Relaxed structures: BaCoSO

In BaCoSO, one S atom in 8 was replaced by Cl or As. All runs used one cell of 32 atoms, in which the atoms and the lattice relaxed.

BaCoSO (P21/m), spin-polarized, relaxed in r2SCAN+rVV10:
{"group": "P2_1/m", "cell": {"a": 3.942, "b": 6.053, "c": 6.612, "beta": 107.33}, "sites": [["Ba", "2e", 0.3865, 0.75, 0.7733], ["Co", "2e", 0.0949, 0.75, 0.1899], ["O", "2a", 0, 0, 0], ["S", "2e", 0.3114, 0.25, 0.6226]]}

BaCoSO (started in P21/m), spin-polarized, relaxed in r2SCAN0:
{"group": "Cmcm", "cell": {"a": 3.998, "b": 12.763, "c": 6.093}, "sites": [["Ba", "4c", 0, 0.3878, 0.75], ["Co", "4c", 0, 0.0944, 0.75], ["O", "4a", 0, 0, 0], ["S", "4c", 0, 0.3091, 0.25]]}

Cl substituting for S in BaCoSO (P21/m), 1 in 8, spin-polarized, relaxed in HSE06:
32
Lattice="-6.0119 -6.4101 0 -2.0078 6.4136 6.0913 -2.0078 6.4136 -6.0913" pbc="T T T"
Ba -6.036 1.427 -4.587
Co -1.997 5.18 -4.581
S -4.027 3.973 -4.541
O -7.905 -0.024 -3.086
O -4.039 0.032 -3.054
Ba -6.06 -1.378 -1.523
Co -3.86 1.17 -1.523
Cl -5.858 2.478 -1.523
S -1.97 2.466 -1.523
Ba -8.055 4.987 -1.523
Ba -3.922 5.044 -1.523
Co -6.049 7.635 -1.523
Co -2.382 7.564 -1.523
S -4.113 8.937 -1.523
O -7.905 -0.024 0.04
O -4.039 0.032 0.009
O -6.026 6.424 -0.001
O -4.013 12.797 -0.02
Co -4.008 -1.194 1.527
Ba -6.036 1.427 1.541
S -7.995 3.954 1.483
S -4.027 3.973 1.495
Co -6.016 5.219 1.518
Co -1.997 5.18 1.536
Ba -3.992 7.868 1.477
S -5.988 -2.459 1.563
Ba -1.984 1.455 1.568
O -4.018 0.01 3.047
O -2.005 6.384 3.066
Co -8.033 1.199 4.568
S -6.049 2.439 4.568
Ba -4.02 4.913 4.568

Cl substituting for S in BaCoSO (P21/m), 1 in 8, spin-polarized, relaxed in PBEsol (doubtful):
32
Lattice="-5.8059 -6.1777 0 -1.9385 6.1807 5.9908 -1.9385 6.1807 -5.9908" pbc="T T T"
Ba -5.811 1.408 -4.537
S -3.882 3.895 -4.476
Co -1.934 4.999 -4.49
O -7.705 0.022 -3.013
O -3.906 0.041 -3.018
O -5.822 6.164 -2.98
Ba -5.79 -1.392 -1.498
Co -7.911 1.143 -1.498
Co -3.707 1.155 -1.498
Cl -5.81 2.214 -1.498
S -1.882 2.323 -1.498
Ba -7.776 4.787 -1.498
Ba -3.855 4.783 -1.498
Co -5.83 7.354 -1.498
S -3.927 8.485 -1.498
O -7.705 0.022 0.017
O -3.906 0.041 0.022
O -9.672 6.173 -0.007
O -5.822 6.164 -0.016
S -5.8 -2.286 1.512
Co -3.874 -1.166 1.492
Ba -5.811 1.408 1.542
Ba -1.935 1.418 1.494
S -7.739 3.895 1.483
S -3.882 3.895 1.48
Co -5.813 5.015 1.503
Co -1.934 4.999 1.494
Ba -3.874 7.599 1.502
O -7.733 -0.008 3.003
Co -7.738 1.178 4.493
S -5.813 2.289 4.493
Ba -3.88 4.749 4.493

Cl substituting for S in BaCoSO (P21/m), 1 in 8, spin-polarized, relaxed in r2SCAN:
32
Lattice="-5.959 -6.3425 0 -1.998 6.3535 6.0808 -1.998 6.3535 -6.0808" pbc="T T T"
Ba -5.983 1.424 -4.59
Co -1.988 5.133 -4.558
S -4.001 3.964 -4.528
O -7.863 -0.006 -3.074
O -3.999 0.035 -3.052
O -5.987 6.355 -3.032
Ba -6.001 -1.362 -1.52
Co -8.231 1.244 -1.52
Co -3.818 1.161 -1.52
Cl -5.889 2.351 -1.52
S -1.956 2.426 -1.52
Ba -7.996 4.943 -1.52
Ba -3.902 5.012 -1.52
Co -6.018 7.564 -1.52
S -4.084 8.787 -1.52
O -7.863 -0.006 0.034
O -3.999 0.035 0.012
O -5.987 6.355 -0.008
Co -3.976 -1.188 1.526
Ba -5.983 1.424 1.549
Ba -1.969 1.441 1.546
S -7.942 3.957 1.487
S -4.001 3.964 1.487
Co -1.988 5.133 1.518
Co -5.974 5.166 1.514
Ba -3.967 7.794 1.495
S -5.944 -2.397 1.553
O -2.004 6.328 3.057
Co -7.974 1.202 4.561
S -6.005 2.394 4.561
Ba -3.989 4.868 4.561
O -2.004 6.328 6.064

Cl substituting for S in BaCoSO (P21/m), 1 in 8, spin-polarized, relaxed in r2SCAN+rVV10:
32
Lattice="-5.9262 -6.299 0 -1.9867 6.3095 6.0446 -1.9867 6.3095 -6.0446" pbc="T T T"
Ba -5.952 1.407 -4.562
S -3.979 3.917 -4.5
Co -1.977 5.082 -4.53
O -7.827 -0.01 -3.052
O -3.976 0.035 -3.034
O -5.951 6.31 -3.014
Ba -5.967 -1.346 -1.511
Co -3.803 1.17 -1.511
Co -8.148 1.276 -1.511
Cl -5.874 2.34 -1.511
S -1.947 2.429 -1.511
Ba -7.948 4.911 -1.511
Ba -3.881 4.985 -1.511
Co -5.985 7.525 -1.511
S -4.054 8.738 -1.511
O -7.827 -0.01 0.03
O -3.976 0.035 0.012
O -5.951 6.31 -0.009
S -5.91 -2.395 1.543
Co -3.952 -1.192 1.516
Ba -5.952 1.407 1.54
Ba -1.955 1.421 1.535
S -7.897 3.915 1.48
S -3.979 3.917 1.478
Co -5.939 5.117 1.506
Co -1.977 5.082 1.508
Ba -3.942 7.731 1.487
O -1.997 6.285 3.039
Co -7.933 1.206 4.533
S -5.972 2.393 4.533
Ba -3.971 4.845 4.533
O -1.997 6.285 6.028

Cl substituting for S in BaCoSO (P21/m), 1 in 8, spin-polarized, relaxed in r2SCAN0:
32
Lattice="-5.9968 -6.3837 0 -2.0126 6.3965 6.0843 -2.0126 6.3965 -6.0843" pbc="T T T"
Ba -6.032 1.408 -4.581
Co -2.002 5.154 -4.574
S -4.031 3.946 -4.525
O -7.904 -0.03 -3.076
O -4.023 0.04 -3.054
Ba -6.061 -1.336 -1.521
Co -3.855 1.178 -1.521
Co -8.322 1.266 -1.521
Cl -5.901 2.427 -1.521
S -1.973 2.48 -1.521
Ba -8.044 4.995 -1.521
Ba -3.907 5.075 -1.521
Co -6.052 7.624 -1.521
S -4.116 8.926 -1.521
O -7.904 -0.03 0.034
O -4.023 0.04 0.012
O -6.02 6.407 -0.005
Co -3.999 -1.194 1.526
Ba -6.032 1.408 1.539
S -7.989 3.941 1.478
S -4.031 3.946 1.483
Co -6.011 5.203 1.517
Co -2.002 5.154 1.532
Ba -3.989 7.826 1.479
S -5.976 -2.456 1.564
Ba -1.976 1.43 1.564
O -4.007 0.011 3.047
O -2.027 6.366 3.061
Co -8.031 1.21 4.563
S -6.045 2.447 4.563
Ba -4.026 4.923 4.563
O -2.027 6.366 6.065

As substituting for S in BaCoSO (P21/m), 1 in 8, spin-polarized, relaxed in HSE06:
32
Lattice="-6.0125 -6.4223 0 -2.0053 6.4234 6.1008 -2.0053 6.4234 -6.1008" pbc="T T T"
Ba -6.019 1.414 -4.631
S -4.012 3.963 -4.556
Co -2.016 5.209 -4.572
O -2.013 6.426 -3.061
Ba -6.001 -1.433 -1.525
Co -8.028 1.213 -1.525
Co -3.971 1.179 -1.525
As -6 2.519 -1.525
S -1.989 2.456 -1.525
Ba -8.065 5.016 -1.525
Ba -3.966 5.032 -1.525
Co -6.024 7.631 -1.525
S -4.022 8.838 -1.525
O -3.956 -0.036 -0.006
O -0.008 0.001 0.005
O -2.013 6.426 0.011
O -6.04 6.456 0.019
S -6.01 -2.438 1.537
Co -3.997 -1.215 1.536
Ba -2.01 1.46 1.509
S -8.016 3.986 1.513
S -4.012 3.963 1.505
Co -6.003 5.208 1.514
Co -2.016 5.209 1.521
Ba -4.015 7.884 1.541
Ba -6.019 1.414 1.581
O -4.035 0.033 3.032
O -2.013 6.425 3.045
O -5.962 6.387 3.057
Co -8.04 1.209 4.576
S -6.029 2.436 4.576
Ba -4.018 4.942 4.576

As substituting for S in BaCoSO (P21/m), 1 in 8, spin-polarized, relaxed in PBEsol:
32
Lattice="-5.7557 -6.2534 0 -1.9207 6.2554 6.0036 -1.9207 6.2554 -6.0036" pbc="T T T"
Ba -5.759 1.426 -4.542
S -3.838 3.948 -4.501
Co -1.933 5.091 -4.502
O -1.924 6.253 -3.011
Ba -5.746 -1.441 -1.501
Co -7.686 1.132 -1.501
Co -3.807 1.12 -1.501
As -5.748 2.332 -1.501
S -1.93 2.304 -1.501
Ba -3.821 4.846 -1.501
Ba -7.705 4.855 -1.501
Co -5.748 7.435 -1.501
S -3.827 8.552 -1.501
O -3.816 -0.016 0.008
O -0.02 0.007 0.001
O -5.759 6.271 0.002
O -1.924 6.253 0.009
S -5.764 -2.287 1.494
Co -3.83 -1.173 1.517
Ba -5.759 1.426 1.54
Ba -1.919 1.461 1.501
S -3.838 3.948 1.499
S -7.685 3.968 1.507
Co -5.75 5.082 1.485
Co -1.933 5.091 1.5
Ba -3.84 7.716 1.501
O -3.838 0.015 3
O -5.737 6.239 2.994
O -1.941 6.262 3.001
Co -7.7 1.178 4.503
S -5.763 2.291 4.503
Ba -3.833 4.786 4.503

As substituting for S in BaCoSO (P21/m), 1 in 8, spin-polarized, relaxed in r2SCAN:
32
Lattice="-5.955 -6.3709 0 -1.9873 6.3731 6.1025 -1.9873 6.3731 -6.1025" pbc="T T T"
Ba -5.962 1.431 -4.62
S -3.967 3.98 -4.571
Co -1.999 5.184 -4.575
O -2.014 6.392 -3.063
Ba -5.948 -1.432 -1.526
Co -7.923 1.189 -1.526
Co -3.943 1.161 -1.526
As -5.962 2.396 -1.526
S -1.981 2.398 -1.526
Ba -7.972 4.963 -1.526
Ba -3.953 4.961 -1.526
Co -5.963 7.566 -1.526
S -3.963 8.706 -1.526
O -3.921 -0.03 -0.001
O -0.015 0.003 0
O -5.969 6.388 0.007
O -2.014 6.392 0.011
S -5.963 -2.365 1.521
Co -3.959 -1.201 1.532
Ba -1.993 1.46 1.503
S -7.95 4.008 1.53
S -3.967 3.98 1.52
Co -5.947 5.172 1.52
Co -1.999 5.184 1.523
Ba -3.981 7.833 1.548
Ba -5.962 1.431 1.568
O -3.981 0.015 3.045
O -5.909 6.343 3.053
O -2.002 6.376 3.051
Co -7.961 1.204 4.577
S -5.964 2.382 4.577
Ba -3.97 4.902 4.577

As substituting for S in BaCoSO (P21/m), 1 in 8, spin-polarized, relaxed in r2SCAN+rVV10:
32
Lattice="-5.929 -6.3282 0 -1.9782 6.3299 6.066 -1.9782 6.3299 -6.066" pbc="T T T"
Ba -5.935 1.413 -4.588
S -3.949 3.937 -4.543
Co -1.989 5.135 -4.547
O -2 6.349 -3.045
Ba -5.923 -1.416 -1.516
Co -7.887 1.197 -1.516
Co -3.925 1.165 -1.516
As -5.932 2.401 -1.516
S -1.974 2.397 -1.516
Ba -7.941 4.937 -1.516
Ba -3.929 4.938 -1.516
Co -5.938 7.527 -1.516
S -3.946 8.664 -1.516
O -3.909 -0.03 0
O -0.017 0.002 0
O -5.94 6.344 0.006
O -2 6.349 0.012
S -5.936 -2.367 1.514
Co -3.943 -1.207 1.524
Ba -1.984 1.442 1.495
S -3.949 3.937 1.51
S -7.914 3.963 1.519
Co -5.921 5.123 1.509
Co -1.989 5.135 1.514
Ba -3.962 7.772 1.538
Ba -5.935 1.413 1.555
O -3.962 0.014 3.027
O -5.887 6.3 3.033
O -1.995 6.332 3.033
Co -7.927 1.209 4.549
S -5.938 2.381 4.549
Ba -3.952 4.875 4.549

As substituting for S in BaCoSO (P21/m), 1 in 8, spin-polarized, relaxed in r2SCAN0:
32
Lattice="-6.0252 -6.4061 0 -2.0085 6.4062 6.0942 -2.0085 6.4062 -6.0942" pbc="T T T"
Ba -6.029 1.393 -4.62
S -4.02 3.946 -4.552
Co -2.019 5.188 -4.567
O -2.013 6.407 -3.058
Ba -6.013 -1.417 -1.524
Co -8.045 1.216 -1.524
Co -3.979 1.184 -1.524
As -6.009 2.53 -1.524
S -1.991 2.455 -1.524
Ba -8.083 5.018 -1.524
Ba -3.971 5.038 -1.524
Co -6.037 7.615 -1.524
S -4.033 8.824 -1.524
O -3.969 -0.033 -0.004
O -0.011 0 0.005
O -6.049 6.435 0.017
O -2.013 6.407 0.011
S -6.022 -2.439 1.536
Co -4.006 -1.218 1.535
Ba -2.013 1.438 1.51
S -4.02 3.946 1.505
S -8.03 3.967 1.511
Co -6.014 5.188 1.512
Co -2.019 5.188 1.52
Ba -4.021 7.844 1.537
Ba -6.029 1.393 1.572
O -4.041 0.029 3.03
O -2.02 6.406 3.043
O -5.977 6.373 3.051
Co -8.056 1.21 4.571
S -6.041 2.432 4.571
Ba -4.025 4.945 4.571
